Computed properties of NbTa2W3 (P4/mmm)

This crystal was built from TiTa2W3 (P4/mmm) by replacing Ti by Nb.

How was it computed?
The geometry is from r2SCAN (our DFT code, 500 eV cutoff) under symmetry constraints. Values from PBEsol (our DFT code) follow a separate relaxation.

Computing times, on virtual CPUs of a shared Intel Xeon server
Method | k-points | One run
r2SCAN (our DFT code) | 13×13×4 | 1.8 min on 1 CPU
PBEsol (our DFT code) | 13×13×4 | 71 s on 1 CPU
OFR2 (VASP) | 13×13×4 | not given
r2SCAN+SOC (our DFT code) | 13×13×4 | 1.9 min on 2 CPUs
HSE06 (our DFT code) | 11×11×3 | 60 s on 4 CPUs
PBEsol+DMFT (w2dynamics) | 12×12×4 | not given
One run is the wall time to compute the 6-atom cell from scratch, at fixed geometry with those k-points, plus any analysis of its bands, orbitals and charges, which differs between methods. DMFT's k-points and times are for primitive cells, which can have fewer atoms, and one run covers its bands and all the iterations of its loop.

The plasma energy is the unscreened one, from the bands' slopes on the Fermi surface, which was sampled on a fine grid of its own, and not on the k-mesh. It is not the plasmon's energy, which is shifted by transitions between bands. Among metals that have been measured, Drude fits to optical data mostly come within 10% of such values for simple and noble metals. They are up to about 40% lower for transition metals and their compounds, and lower still for strongly correlated ones. The mean over directions is a root mean square. Spin-orbit coupling can matter with Ta and W: in tests on metals with 5d elements, it lowered the plasma energy by 5% typically and 17% at most. The resistivity is only the part that phonons cause in a perfect, ordered crystal, by the Boltzmann equation with harmonic phonons and no thermal expansion. In tests, half of 74 compounds measured 1.1 to 2 times r2SCAN's value, or 1.2 to 2.1 times PBEsol's, in part from their defects. A quarter measured more, carbides often several times as much, and a few about a third less than was computed. Spin-orbit coupling is left out, and can matter with Ta or W: in tests with Ta, W, Re, Ir and Pt, leaving it out put the resistivity 4 to 36% low. The mean over directions is the inverse of the mean conductivity, and is near a polycrystal's value.

What does the calculation predict?
Formation energy (eV/atom): r2SCAN gives −0.076, PBEsol gives −0.082
Volume per atom (Å³): r2SCAN gives 16.80, PBEsol gives 16.50
Resistivity from phonons at 300 K (mean over directions), in μΩ cm: r2SCAN gives 7.05, PBEsol gives 5.41
Drude plasma energy (mean over directions), in eV: r2SCAN gives 7.77, PBEsol gives 7.95

It has no band gap in r2SCAN, and the states at the Fermi level are mainly W d and Ta d. It has none in HSE06 either. Dynamical mean-field theory (PBEsol+DMFT in w2dynamics; U = 3 eV and J = 0.48 eV on Nb d) describes the paramagnet at 600 K. Such results depend on U and J. The paramagnet is a Fermi liquid. It has a mass enhancement of 1.0 and no large unscreened d moment.

What is known of its stability?
At 0 K, r2SCAN finds no imaginary vibration in a supercell of 192 atoms.

Where are the atoms?
data_NbTa2W3
_symmetry_space_group_name_H-M 'P4/mmm'
_symmetry_Int_Tables_number 123
_cell_length_a 3.227
_cell_length_b 3.227
_cell_length_c 9.68
_cell_angle_alpha 90
_cell_angle_beta 90
_cell_angle_gamma 90
loop_
_atom_site_label
_atom_site_fract_x
_atom_site_fract_y
_atom_site_fract_z
Nb1 0 0 0
Ta1 0 0 0.3336
W1 0.5 0.5 0.5
W2 0.5 0.5 0.1664